Tetragonal GdCoNi8Si2 from first principles

The starting structure is that of SmCo9Si2 (I41/amd), with Sm replaced by Gd, and the Co on one of its sites replaced by Ni.

VASP relaxed the atoms and the lattice in PBE+U, with PBE PAW potentials (Si, Co, Ni_pv, Gd), a 520 eV cutoff, Gaussian smearing of 0.1 eV, U = 6 eV on Gd f and 5×5×5 k-points along the computed cell's own vectors. The spins are collinear and spin–orbit coupling is left out, so no moment has an orbital part. An atom's moment is the part within a sphere round it, so the atoms' moments needn't add up to the cell's. In a test, such moments on V to Ni lay typically 0.2 to 0.4 μB from measured ordered moments.

Computing times, on virtual CPUs of a shared Intel Xeon server
Method | k-points | Work | Runs | Total CPU time
PBE+U (VASP) | 5×5×5 | 1 cell of 24 atoms, relaxed | 4 | 25 h
A total includes any relaxation, mostly from another method's geometry, and further runs for band edges, spin states, other properties or references, whose cells and meshes can differ.

The PBE+U formation energy is against the pure elements, each relaxed by the same method, and has no fitted corrections. In a test on known compounds, such values lay typically 0.05 eV per atom from measured enthalpies, and over 0.18 in one case of ten. It doesn't show whether the crystal is stable against other compounds.

Net spin moment of the 24-atom cell: PBE+U gives 12.25 μB
Formation energy: PBE+U gives −0.437 eV/atom
Volume: PBE+U gives 12.26 Å³ per atom

In PBE+U the state given has antiparallel spins that don't cancel, and no gap or one of under 0.1 eV. Its spins started with sizes of 2.5 μB on Co, 1.5 μB on Ni and 7 μB on Gd. The crystal was first relaxed from a start with the spin of Gd opposed to those of the 3d metals, and two other patterns of signs were then tried at that geometry. Both ended with much the same moments as the first. An order that wasn't tried may lie lower. The relaxation kept the symmetry of the atoms and their starting spins. Any distortions of under 0.02 Å were then averaged out.

The crystal is tetragonal (I41/amd). Its 24-atom cell in JSON:
{"lattice_angstrom": [[-4.8852, 4.8852, 3.0816], [4.8852, -4.8852, 3.0816], [4.8852, 4.8852, -3.0816]], "species": ["Si", "Si", "Si", "Si", "Co", "Co", "Ni", "Ni", "Ni", "Ni", "Ni", "Ni", "Ni", "Ni", "Ni", "Ni", "Ni", "Ni", "Ni", "Ni", "Ni", "Ni", "Gd", "Gd"], "fractional": [[0.875, 0.125, 0.25], [0.375, 0.125, 0.25], [0.875, 0.125, 0.75], [0.875, 0.625, 0.75], [0.0, 0.0, 0.0], [0.75, 0.25, 0.5], [0.0133, 0.6868, 0.0785], [0.6083, 0.9348, 0.9215], [0.6848, 0.2633, 0.8265], [0.1417, 0.5632, 0.8265], [0.7367, 0.3152, 0.1735], [0.4368, 0.8583, 0.1735], [0.0652, 0.3917, 0.0785], [0.3132, 0.3917, 0.3265], [0.7367, 0.5632, 0.4215], [0.1417, 0.3152, 0.5785], [0.0652, 0.9867, 0.6735], [0.6083, 0.6868, 0.6735], [0.0133, 0.9348, 0.3265], [0.4368, 0.2633, 0.5785], [0.6848, 0.8583, 0.4215], [0.3132, 0.9867, 0.9215], [0.5, 0.5, 0.0], [0.25, 0.75, 0.5]]}

Spin moments in μB, in the same order of atoms:
PBE+U: 0.01 0.01 0.01 0.01 −0.60 −0.60 −0.08 −0.08 −0.08 −0.08 −0.08 −0.08 −0.08 −0.08 −0.08 −0.08 −0.08 −0.08 −0.08 −0.08 −0.08 −0.08 6.91 6.91